Relaxed structures: Zn3CdIn2P2N8

In Zn3CdIn2P2N8, every In atom was replaced by Al, Ga or Bi. Each began in the structure of Zn3CdIn2P2N8, and the atoms and the lattice relaxed within its symmetry.

Zn3CdIn2P2N8 (P1), relaxed in HSE06 (our DFT code):
16
Lattice="6.4133 -0.0066 -0.0088 -0.0056 5.6382 0.0093 -0.0072 0.0088 5.2903" pbc="T T T"
P 6.391 1.811 0.008
In 3.249 1.973 0.009
N 6.289 3.375 0.51
N 5.075 0.964 0.596
N 1.356 1.152 0.638
N 3.313 3.834 0.994
In 6.368 3.627 2.647
P 3.219 3.815 2.624
Zn 4.795 0.935 2.65
Zn 1.618 0.989 2.659
N 1.84 4.625 3.084
N 3.213 2.228 3.155
N 4.537 4.629 3.25
N 6.403 1.726 3.64
Cd 1.563 4.722 5.289
Zn 4.809 4.698 5.281

Zn3CdIn2P2N8 (P1), relaxed in SG4 (VASP):
16
Lattice="6.4021 -0.0067 -0.0108 -0.0058 5.608 0.0103 -0.0088 0.0098 5.2911" pbc="T T T"
P 6.378 1.796 0.008
In 3.246 1.951 0.004
N 6.266 3.364 0.504
N 5.068 0.944 0.609
N 1.354 1.145 0.656
N 3.315 3.819 0.992
Zn 4.785 0.934 2.644
In 6.352 3.613 2.643
P 3.214 3.799 2.624
Zn 1.617 0.99 2.661
N 3.209 2.206 3.149
N 1.834 4.613 3.082
N 4.525 4.619 3.261
N 6.391 1.701 3.639
Cd 1.559 4.695 5.281
Zn 4.798 4.675 5.271

Zn3CdIn2P2N8 (P1), relaxed in r2SCAN+SOC (our DFT code):
16
Lattice="6.4242 -0.0062 -0.0102 -0.0053 5.6258 0.01 -0.0084 0.0095 5.2957" pbc="T T T"
P 6.401 1.804 0.008
In 3.256 1.958 0.007
N 6.291 3.373 0.503
N 5.088 0.952 0.605
N 1.355 1.153 0.652
N 3.326 3.83 0.993
In 6.377 3.626 2.647
P 3.226 3.81 2.624
Zn 4.803 0.934 2.651
Zn 1.622 0.991 2.663
N 1.844 4.623 3.083
N 3.219 2.216 3.151
N 4.54 4.628 3.26
N 6.414 1.711 3.642
Cd 1.565 4.713 5.292
Zn 4.815 4.688 5.282

Zn3CdIn2P2N8 (P1), relaxed in HISS (our DFT code):
16
Lattice="6.3751 -0.0062 -0.0085 -0.0053 5.6038 0.0094 -0.007 0.0089 5.2555" pbc="T T T"
P 6.352 1.8 0.008
In 3.229 1.959 0.01
N 6.253 3.354 0.51
N 5.043 0.962 0.59
N 1.349 1.147 0.63
N 3.292 3.807 0.987
Zn 4.767 0.928 2.634
Zn 1.608 0.982 2.641
In 6.331 3.608 2.63
P 3.201 3.792 2.607
N 3.194 2.215 3.139
N 1.828 4.593 3.063
N 4.513 4.597 3.227
N 6.365 1.722 3.615
Zn 4.781 4.669 5.248
Cd 1.554 4.695 5.256

Zn3CdAl2P2N8 (P1), relaxed in PBEsol (our DFT code):
16
Lattice="6.0682 -0.0093 -0.0064 -0.0076 5.5387 0.0193 -0.005 0.0184 5.1239" pbc="T T T"
P 6.041 1.844 0.015
Al 3.059 1.936 0.019
N 4.674 0.992 0.513
N 1.395 1.17 0.558
N 5.959 3.332 0.704
N 3.128 3.547 0.924
Zn 4.534 0.931 2.564
Zn 1.528 0.98 2.574
Al 6.038 3.574 2.568
P 3.05 3.679 2.552
N 1.631 4.502 2.925
N 4.419 4.502 3.091
N 3.037 2.166 3.256
N 6.055 1.919 3.478
Zn 4.548 4.615 5.118
Cd 1.491 4.656 5.112

Zn3CdAl2P2N8 (P1), relaxed in r2SCAN (our DFT code):
16
Lattice="6.0666 -0.0092 -0.0065 -0.0075 5.5645 0.0198 -0.0051 0.019 5.1221" pbc="T T T"
P 6.04 1.858 0.015
Al 3.058 1.951 0.02
N 4.673 1.004 0.504
N 1.395 1.186 0.549
N 5.957 3.337 0.708
N 3.129 3.553 0.928
P 3.049 3.691 2.549
Zn 4.532 0.932 2.569
Zn 1.528 0.983 2.576
Al 6.037 3.586 2.565
N 1.631 4.514 2.915
N 4.417 4.513 3.083
N 3.035 2.186 3.26
N 6.053 1.94 3.48
Zn 4.548 4.637 5.124
Cd 1.49 4.685 5.118

Zn3CdAl2P2N8 (P1), relaxed in SG4 (VASP):
16
Lattice="6.0527 -0.0099 -0.0072 -0.0081 5.5435 0.0217 -0.0056 0.0207 5.1221" pbc="T T T"
P 6.025 1.846 0.016
Al 3.052 1.939 0.02
N 4.662 0.993 0.509
N 1.392 1.176 0.556
N 5.94 3.326 0.71
N 3.123 3.542 0.931
Zn 4.522 0.934 2.563
Zn 1.524 0.984 2.574
Al 6.021 3.575 2.567
P 3.042 3.681 2.552
N 1.626 4.505 2.916
N 4.406 4.505 3.087
N 3.029 2.177 3.262
N 6.038 1.929 3.483
Zn 4.535 4.621 5.117
Cd 1.486 4.663 5.109

Zn3CdAl2P2N8 (P1), relaxed in r2SCAN+SOC (our DFT code):
16
Lattice="6.0665 -0.0093 -0.0065 -0.0075 5.5641 0.0198 -0.0051 0.019 5.1221" pbc="T T T"
P 6.04 1.858 0.014
Al 3.058 1.951 0.02
N 4.673 1.004 0.504
N 1.394 1.186 0.55
N 5.957 3.337 0.708
N 3.128 3.553 0.928
P 3.049 3.69 2.549
Zn 4.532 0.932 2.569
Zn 1.527 0.983 2.576
Al 6.036 3.585 2.565
N 1.631 4.513 2.915
N 4.417 4.513 3.083
N 3.035 2.186 3.26
N 6.053 1.94 3.48
Zn 4.548 4.637 5.124
Cd 1.49 4.684 5.118

Zn3CdAl2P2N8 (P1), relaxed in HISS (our DFT code):
16
Lattice="6.042 -0.0091 -0.0054 -0.0073 5.5356 0.0163 -0.0042 0.0158 5.0887" pbc="T T T"
P 6.016 1.85 0.014
Al 3.045 1.944 0.019
N 4.659 1.006 0.497
N 1.383 1.176 0.537
N 5.939 3.321 0.697
N 3.111 3.538 0.922
Al 6.014 3.564 2.548
P 3.037 3.67 2.534
Zn 4.515 0.927 2.555
Zn 1.52 0.977 2.558
N 1.631 4.483 2.904
N 4.395 4.483 3.058
N 3.023 2.175 3.233
N 6.029 1.928 3.459
Zn 4.53 4.608 5.093
Cd 1.486 4.653 5.088

Zn3CdGa2P2N8 (P1), relaxed in PBEsol (our DFT code):
16
Lattice="6.1047 -0.0101 -0.0095 -0.008 5.575 0.0172 -0.0076 0.0164 5.1614" pbc="T T T"
P 6.078 1.849 0.013
Ga 3.08 1.959 0.008
N 4.73 0.982 0.538
N 1.377 1.163 0.587
N 5.992 3.36 0.653
N 3.15 3.618 0.937
Zn 4.559 0.926 2.579
Zn 1.535 0.978 2.593
Ga 6.069 3.582 2.577
P 3.065 3.708 2.569
N 1.665 4.547 2.965
N 4.415 4.545 3.132
N 3.055 2.172 3.227
N 6.089 1.879 3.51
Cd 1.496 4.693 5.148
Zn 4.574 4.652 5.151

Zn3CdGa2P2N8 (P1), relaxed in r2SCAN (our DFT code):
16
Lattice="6.112 -0.0102 -0.0099 -0.0081 5.5969 0.0176 -0.0079 0.0168 5.1625" pbc="T T T"
P 6.086 1.86 0.013
Ga 3.084 1.971 0.01
N 4.739 0.992 0.53
N 1.376 1.178 0.58
N 5.998 3.363 0.654
N 3.155 3.625 0.942
Zn 4.564 0.929 2.584
Zn 1.537 0.981 2.595
Ga 6.076 3.593 2.577
P 3.069 3.719 2.567
N 1.67 4.557 2.957
N 4.417 4.555 3.126
N 3.057 2.19 3.23
N 6.096 1.893 3.515
Cd 1.497 4.716 5.155
Zn 4.579 4.669 5.158

Zn3CdGa2P2N8 (P1), relaxed in SG4 (VASP):
16
Lattice="6.0918 -0.0108 -0.0104 -0.0086 5.5805 0.0194 -0.0083 0.0185 5.1596" pbc="T T T"
P 6.065 1.851 0.014
Ga 3.075 1.964 0.009
N 4.722 0.984 0.535
N 1.374 1.17 0.585
N 5.975 3.355 0.656
N 3.145 3.614 0.943
Zn 4.549 0.928 2.578
Zn 1.532 0.98 2.593
Ga 6.054 3.582 2.576
P 3.058 3.711 2.569
N 1.661 4.549 2.957
N 4.403 4.548 3.128
N 3.048 2.183 3.231
N 6.075 1.887 3.515
Cd 1.492 4.701 5.145
Zn 4.562 4.659 5.149

Zn3CdGa2P2N8 (P1), relaxed in r2SCAN+SOC (our DFT code):
16
Lattice="6.1117 -0.0103 -0.0099 -0.0082 5.5966 0.0176 -0.0079 0.0168 5.1624" pbc="T T T"
P 6.085 1.859 0.013
Ga 3.084 1.971 0.009
N 4.739 0.992 0.53
N 1.376 1.178 0.58
N 5.998 3.363 0.654
N 3.155 3.625 0.942
Zn 4.564 0.928 2.584
Zn 1.537 0.981 2.595
Ga 6.076 3.592 2.577
P 3.069 3.719 2.567
N 1.67 4.557 2.957
N 4.417 4.555 3.126
N 3.057 2.19 3.23
N 6.096 1.893 3.515
Cd 1.497 4.716 5.155
Zn 4.579 4.669 5.158

Zn3CdGa2P2N8 (P1), relaxed in HISS (our DFT code):
16
Lattice="6.0819 -0.0094 -0.0083 -0.0074 5.5675 0.0149 -0.0065 0.0144 5.1269" pbc="T T T"
P 6.057 1.851 0.012
Ga 3.068 1.964 0.01
N 4.717 0.998 0.52
N 1.367 1.17 0.564
N 5.976 3.344 0.65
N 3.134 3.606 0.936
Zn 4.543 0.924 2.569
Zn 1.529 0.974 2.576
Ga 6.049 3.573 2.561
P 3.054 3.699 2.551
N 1.665 4.523 2.943
N 4.396 4.522 3.098
N 3.042 2.182 3.207
N 6.067 1.889 3.493
Zn 4.558 4.642 5.126
Cd 1.491 4.686 5.124

Zn3CdBi2P2N8 (P1), relaxed in PBEsol (our DFT code):
16
Lattice="7.2353 0.0006 -0.0052 0.0007 5.4001 -0.0468 -0.0053 -0.0443 5.1922" pbc="T T T"
Bi 3.653 1.642 0.03
P 7.191 1.678 0.019
Cd 1.791 4.414 -0.008
N 7.071 3.31 0.391
N 5.878 0.895 0.618
N 1.354 1.112 0.65
N 3.756 3.728 0.855
P 3.661 3.708 2.54
Zn 5.436 0.93 2.591
Zn 1.807 0.977 2.603
Bi 7.19 3.655 2.654
N 3.641 2.073 2.973
N 2.28 4.463 2.999
N 4.989 4.456 3.166
N 7.218 1.512 3.514
Zn 5.413 4.39 5.147

Zn3CdBi2P2N8 (P1), relaxed in r2SCAN (our DFT code):
16
Lattice="7.2808 0.006 -0.0088 0.0047 5.4275 -0.0402 -0.0079 -0.0383 5.1872" pbc="T T T"
Bi 3.679 1.654 0.033
P 7.228 1.698 0.02
Cd 1.806 4.44 0.002
N 7.106 3.322 0.411
N 5.913 0.912 0.599
N 1.341 1.124 0.644
N 3.791 3.723 0.857
P 3.694 3.728 2.54
Zn 5.471 0.936 2.587
Zn 1.813 0.981 2.6
Bi 7.228 3.685 2.651
N 3.67 2.101 2.991
N 2.326 4.492 2.991
N 5.032 4.468 3.148
N 7.254 1.56 3.51
Zn 5.446 4.424 5.146

Zn3CdBi2P2N8 (P1), relaxed in SG4 (VASP):
16
Lattice="7.2515 -0.0017 -0.0039 -0.001 5.3853 -0.0483 -0.0043 -0.0459 5.1791" pbc="T T T"
Bi 3.664 1.619 0.034
P 7.208 1.676 0.018
Cd 1.795 4.394 -0.004
N 7.082 3.301 0.392
N 5.899 0.894 0.615
N 1.359 1.125 0.642
N 3.768 3.704 0.853
P 3.667 3.691 2.532
Zn 5.446 0.931 2.588
Zn 1.811 0.98 2.6
Bi 7.201 3.656 2.651
N 3.649 2.062 2.97
N 2.283 4.439 2.979
N 4.991 4.437 3.155
N 7.234 1.51 3.506
Zn 5.425 4.371 5.135

Zn3CdBi2P2N8 (P1), relaxed in r2SCAN+SOC (our DFT code):
16
Lattice="7.2962 0.0175 -0.0112 0.0134 5.4293 -0.0398 -0.0096 -0.038 5.1877" pbc="T T T"
Bi 3.692 1.666 0.026
P 7.237 1.708 0.021
Cd 1.813 4.444 0
N 7.119 3.334 0.407
N 5.914 0.925 0.594
N 1.321 1.112 0.654
N 3.808 3.732 0.855
P 3.716 3.738 2.541
Zn 5.482 0.947 2.585
Zn 1.816 0.98 2.599
Bi 7.244 3.692 2.644
N 3.69 2.109 2.987
N 2.369 4.515 3.005
N 5.066 4.472 3.14
N 7.263 1.571 3.51
Zn 5.46 4.436 5.143

Zn3CdBi2P2N8 (P1), relaxed in HISS (our DFT code):
16
Lattice="7.2868 0.0281 -0.0115 0.0213 5.3974 -0.0292 -0.01 -0.0281 5.1185" pbc="T T T"
Bi 3.697 1.648 0.045
P 7.222 1.724 0.017
Cd 1.825 4.419 0.012
Zn 5.465 4.453 -0.031
N 7.12 3.327 0.442
N 5.885 0.958 0.555
N 1.3 1.1 0.626
N 3.806 3.677 0.844
P 3.726 3.712 2.516
Zn 1.804 0.971 2.562
Zn 5.477 0.957 2.554
Bi 7.228 3.711 2.624
N 3.699 2.107 2.988
N 2.401 4.491 2.977
N 5.092 4.427 3.079
N 7.242 1.637 3.45

Zn3CdBi2P2N8 (P1), held on the lattice of Zn3CdIn2P2N8, relaxed in HSE06 (our DFT code):
16
Lattice="6.4126 -0.0065 -0.0088 -0.0055 5.6388 0.0092 -0.0072 0.0087 5.2904" pbc="T T T"
P 0.059 1.707 0.034
Bi 3.393 2.042 0.024
N 6.266 3.314 0.274
N 1.47 1.204 0.671
N 5.348 0.807 0.801
N 3.283 4.049 0.991
Zn 1.633 0.977 2.648
P 3.134 3.914 2.609
Zn 4.775 0.91 2.689
Bi 6.25 3.539 2.661
N 3.18 2.301 2.965
N 1.75 4.651 3.07
N 4.33 4.743 3.355
N 0.012 1.431 3.719
Cd 1.502 4.774 5.261
Zn 4.822 4.756 5.28

Zn3CdBi2P2N8 (P1), held on the lattice of Zn3CdIn2P2N8, relaxed in PBEsol (our DFT code):
16
Lattice="6.4075 -0.0063 -0.01 -0.0054 5.6048 0.0091 -0.0082 0.0086 5.2908" pbc="T T T"
P 0.033 1.69 0.035
Bi 3.357 2.012 0.021
N 6.249 3.307 0.269
N 1.419 1.16 0.717
N 5.274 0.813 0.785
N 3.289 4.05 0.984
P 3.159 3.896 2.605
Zn 4.773 0.924 2.683
Zn 1.641 0.986 2.669
Bi 6.275 3.526 2.651
N 3.197 2.269 2.938
N 1.79 4.653 3.098
N 4.375 4.719 3.346
N 0.012 1.399 3.717
Cd 1.5 4.729 5.263
Zn 4.817 4.717 5.264

Zn3CdBi2P2N8 (P1), held on the lattice of Zn3CdIn2P2N8, relaxed in r2SCAN (our DFT code):
16
Lattice="6.4247 -0.0061 -0.0103 -0.0052 5.6267 0.01 -0.0085 0.0095 5.2961" pbc="T T T"
P 0.042 1.7 0.037
Bi 3.376 2.021 0.022
N 6.263 3.31 0.266
N 1.437 1.192 0.706
N 5.323 0.809 0.793
N 3.298 4.05 0.987
P 3.157 3.91 2.606
Zn 4.787 0.919 2.688
Zn 1.644 0.986 2.667
Bi 6.282 3.539 2.656
N 3.198 2.29 2.953
N 1.784 4.659 3.083
N 4.363 4.735 3.35
N 0.013 1.411 3.727
Zn 4.827 4.741 5.274
Cd 1.499 4.76 5.271

Zn3CdBi2P2N8 (P1), held on the lattice of Zn3CdIn2P2N8, relaxed in SG4 (VASP):
16
Lattice="6.4011 -0.0067 -0.0109 -0.0057 5.6085 0.0103 -0.009 0.0098 5.2912" pbc="T T T"
P 0.051 1.69 0.037
Bi 3.388 2.021 0.016
N 6.24 3.299 0.268
N 1.45 1.184 0.701
N 5.312 0.8 0.804
N 3.289 4.05 0.99
Bi 6.24 3.52 2.648
P 3.137 3.899 2.605
Zn 4.758 0.923 2.688
Zn 1.634 0.986 2.66
N 3.183 2.279 2.949
N 1.759 4.645 3.076
N 4.338 4.728 3.357
N 0.01 1.393 3.725
Cd 1.497 4.738 5.257
Zn 4.815 4.728 5.267

Zn3CdBi2P2N8 (P1), held on the lattice of Zn3CdIn2P2N8, relaxed in r2SCAN+SOC (our DFT code):
16
Lattice="6.4235 -0.0062 -0.0104 -0.0053 5.6263 0.01 -0.0085 0.0095 5.2959" pbc="T T T"
P 0.046 1.698 0.038
Bi 3.38 2.018 0.019
N 6.265 3.308 0.264
N 1.447 1.192 0.701
N 5.346 0.794 0.805
N 3.296 4.046 0.986
P 3.152 3.909 2.606
Zn 4.783 0.925 2.69
Zn 1.638 0.991 2.665
Bi 6.277 3.545 2.651
N 3.189 2.292 2.954
N 1.78 4.663 3.079
N 4.348 4.743 3.354
N 0.012 1.405 3.729
Zn 4.828 4.74 5.274
Cd 1.499 4.758 5.268

Zn3CdBi2P2N8 (P1), held on the lattice of Zn3CdIn2P2N8, relaxed in HISS (our DFT code):
16
Lattice="6.3757 -0.0062 -0.0084 -0.0053 5.6034 0.0094 -0.0069 0.009 5.2553" pbc="T T T"
P 0.087 1.689 0.035
Bi 3.408 2.028 0.009
N 6.24 3.281 0.289
N 1.519 1.217 0.63
N 5.405 0.754 0.827
N 3.258 4.004 0.987
Zn 1.615 0.974 2.609
Bi 6.178 3.528 2.636
P 3.086 3.898 2.597
Zn 4.75 0.901 2.671
N 3.139 2.3 2.98
N 1.689 4.611 3.021
N 4.24 4.745 3.36
N 0.015 1.439 3.689
Cd 1.494 4.744 5.216
Zn 4.793 4.727 5.254
